Relaxed structures: Y5Rh2Pd

One point defect at a time was put into Y5Rh2Pd: Rh-on-Y antisite (9-fold site); Y-on-Rh antisite; N interstitial. The perfect cell has 32 atoms. Its lattice was held, and the atoms relaxed.

Y5Rh2Pd (Fmmm), relaxed in r2SCAN:
{"group": "Fmmm", "cell": {"a": 10.574, "b": 10.574, "c": 13.796}, "sites": [["Pd", "8f", 0.25, 0.25, 0.25], ["Rh", "8g", 0.1346, 0, 0.5], ["Rh", "8h", 0, 0.1345, 0], ["Y", "8e", 0.25, 0.25, 0], ["Y", "16m", 0, 0.167, 0.3599], ["Y", "16n", 0.167, 0, 0.1402]]}

Y5Rh2Pd (started in Fmmm), relaxed in PBEsol (doubtful: it relaxed to a cell whose proportions differ from the given one's by over 8%):
{"group": "I4/mcm", "cell": {"a": 7.416, "c": 13.505}, "sites": [["Pd", "4a", 0, 0, 0.25], ["Rh", "8h", 0.1345, 0.3655, 0.5], ["Y", "4c", 0, 0, 0], ["Y", "16l", 0.1665, 0.3335, 0.1404]]}

A neutral Rh-on-Y antisite (9-fold site) in Y5Rh2Pd (Fmmm), 32-atom cell, relaxed in r2SCAN:
32
Lattice="-3.7385 3.7385 -6.8981 3.7385 -3.7385 -6.8981 -7.4771 -7.4771 0" pbc="T T T"
Y -5.053 -6.289 -11.933
Y -2.262 -1.106 -11.874
Pd -3.651 -3.779 -10.385
Pd 0.013 -0.022 -10.361
Y -5.024 -8.762 -9.02
Y -2.448 -6.186 -8.966
Y -5.138 -1.4 -8.966
Y -6.076 -4.809 -8.887
Y -1.38 -2.571 -8.801
Y -2.552 1.187 -8.845
Rh -2.845 -8.517 -7.115
Y -7.441 -7.439 -7.113
Rh -4.778 -6.584 -7.115
Rh -8.454 -4.715 -6.967
Rh -0.786 -4.524 -6.979
Rh 1.165 -2.573 -6.853
Rh -2.792 -1.095 -6.929
Rh -4.833 0.947 -6.929
Rh -6.477 -2.738 -6.801
Y -0.531 -7.181 -6.328
Y -3.442 -4.269 -6.328
Y -2.513 1.226 -5.168
Y -5.016 -1.278 -5.071
Y -6.289 -5.053 -5.035
Y -1.106 -2.262 -4.975
Y -4.722 -8.461 -4.92
Rh -2.842 -6.58 -4.122
Pd -3.779 -3.651 -3.487
Pd -0.022 0.013 -3.463
Y -4.809 -6.076 -1.989
Y -2.571 -1.38 -1.903
Y -7.439 -7.441 -0.215

A neutral Rh-on-Y antisite (9-fold site) in Y5Rh2Pd (Fmmm), 32-atom cell, relaxed in PBEsol:
32
Lattice="-3.7079 3.7079 -6.7526 3.7079 -3.7079 -6.7526 -7.4159 -7.4159 0" pbc="T T T"
Y -5.006 -6.234 -11.655
Y -2.275 -1.113 -11.625
Pd -3.623 -3.747 -10.152
Pd 0.013 -0.024 -10.146
Y -4.944 -8.652 -8.782
Y -5.101 -1.393 -8.831
Y -2.429 -6.136 -8.729
Y -6.048 -4.769 -8.72
Y -2.54 1.168 -8.669
Y -1.332 -2.543 -8.621
Rh -2.787 -8.431 -6.895
Y -7.378 -7.373 -6.943
Rh -4.723 -6.495 -6.895
Rh -8.388 -4.68 -6.83
Rh -0.838 -4.545 -6.797
Rh -2.777 -1.07 -6.794
Rh -4.778 0.931 -6.794
Rh -6.413 -2.705 -6.663
Rh 1.12 -2.588 -6.739
Y -0.405 -7.194 -6.267
Y -3.487 -4.112 -6.267
Y -2.485 1.223 -5.012
Y -6.234 -5.006 -4.903
Y -1.113 -2.275 -4.873
Y -4.957 -1.249 -4.922
Y -4.728 -8.436 -4.805
Rh -2.836 -6.544 -4.182
Pd -3.747 -3.623 -3.399
Pd -0.024 0.013 -3.393
Y -4.769 -6.048 -1.967
Y -2.543 -1.332 -1.869
Y -7.373 -7.378 -0.19

A neutral Y-on-Rh antisite in Y5Rh2Pd (Fmmm), 32-atom cell, relaxed in r2SCAN:
{"group": "Cmm2", "cell": {"a": 10.574, "b": 13.796, "c": 10.574}, "sites": [["Pd", "4c", 0.25, 0.25, 0.4977], ["Pd", "4c", 0.25, 0.25, 0.9982], ["Rh", "2a", 0, 0, 0.115], ["Rh", "2a", 0, 0, 0.3826], ["Rh", "2b", 0, 0.5, 0.6157], ["Rh", "4d", 0.133, 0, 0.7516], ["Rh", "4d", 0.1332, 0.5, 0.2456], ["Y", "2b", 0, 0.5, 0.8692], ["Y", "4d", 0.2373, 0, 0.0064], ["Y", "4d", 0.2495, 0, 0.5025], ["Y", "4e", 0, 0.1384, 0.5808], ["Y", "4e", 0, 0.1451, 0.9121], ["Y", "4e", 0, 0.3472, 0.1008], ["Y", "4e", 0, 0.3601, 0.4199], ["Y", "8f", 0.1677, 0.1402, 0.2558], ["Y", "8f", 0.1811, 0.3514, 0.7408]]}

A neutral Y-on-Rh antisite in Y5Rh2Pd (Fmmm), 32-atom cell, relaxed in PBEsol (doubtful: it relaxed to a cell whose proportions differ from the given one's by over 8%):
{"group": "Cmm2", "cell": {"a": 10.488, "b": 13.505, "c": 10.488}, "sites": [["Pd", "4c", 0.25, 0.25, 0.4981], ["Pd", "4c", 0.25, 0.25, 0.9976], ["Rh", "2a", 0, 0, 0.1153], ["Rh", "2a", 0, 0, 0.3829], ["Rh", "2b", 0, 0.5, 0.618], ["Rh", "4d", 0.132, 0, 0.7504], ["Rh", "4d", 0.1338, 0.5, 0.2453], ["Y", "2b", 0, 0.5, 0.8758], ["Y", "4d", 0.238, 0, 0.0057], ["Y", "4d", 0.2489, 0, 0.5008], ["Y", "4e", 0, 0.1395, 0.5808], ["Y", "4e", 0, 0.1455, 0.912], ["Y", "4e", 0, 0.3461, 0.1024], ["Y", "4e", 0, 0.3607, 0.4192], ["Y", "8f", 0.1668, 0.1408, 0.255], ["Y", "8f", 0.1802, 0.3527, 0.7408]]}

A neutral N interstitial in Y5Rh2Pd (Fmmm), 32-atom cell, relaxed in r2SCAN:
{"group": "Amm2", "cell": {"a": 10.574, "b": 10.574, "c": 13.796}, "sites": [["N", "2b", 0.5, 0, 0.0018], ["Pd", "8f", 0.2427, 0.2439, 0.5017], ["Rh", "4c", 0.1343, 0, 0.7493], ["Rh", "4c", 0.3639, 0, 0.2575], ["Rh", "4d", 0, 0.1355, 0.2527], ["Rh", "4e", 0.5, 0.1349, 0.7473], ["Y", "4c", 0.164, 0, 0.1148], ["Y", "4c", 0.1661, 0, 0.3909], ["Y", "4c", 0.3321, 0, 0.6097], ["Y", "4c", 0.3409, 0, 0.8976], ["Y", "4d", 0, 0.1657, 0.8932], ["Y", "4d", 0, 0.1669, 0.6132], ["Y", "4e", 0.5, 0.1595, 0.1057], ["Y", "4e", 0.5, 0.1661, 0.3892], ["Y", "8f", 0.2517, 0.2478, 0.7517]]}

A neutral N interstitial in Y5Rh2Pd (Fmmm), 32-atom cell, relaxed in PBEsol (doubtful: it relaxed to a cell whose proportions differ from the given one's by over 8%):
{"group": "Amm2", "cell": {"a": 10.488, "b": 10.488, "c": 13.505}, "sites": [["N", "2b", 0.5, 0, 0.0017], ["Pd", "8f", 0.2423, 0.2443, 0.5017], ["Rh", "4c", 0.1342, 0, 0.7491], ["Rh", "4c", 0.3641, 0, 0.2589], ["Rh", "4d", 0, 0.1347, 0.2517], ["Rh", "4e", 0.5, 0.1353, 0.7471], ["Y", "4c", 0.1652, 0, 0.3918], ["Y", "4c", 0.1652, 0, 0.1133], ["Y", "4c", 0.3328, 0, 0.6098], ["Y", "4c", 0.3405, 0, 0.8967], ["Y", "4d", 0, 0.1657, 0.8926], ["Y", "4d", 0, 0.1667, 0.6122], ["Y", "4e", 0.5, 0.1595, 0.1066], ["Y", "4e", 0.5, 0.1666, 0.391], ["Y", "8f", 0.2514, 0.2486, 0.7518]]}
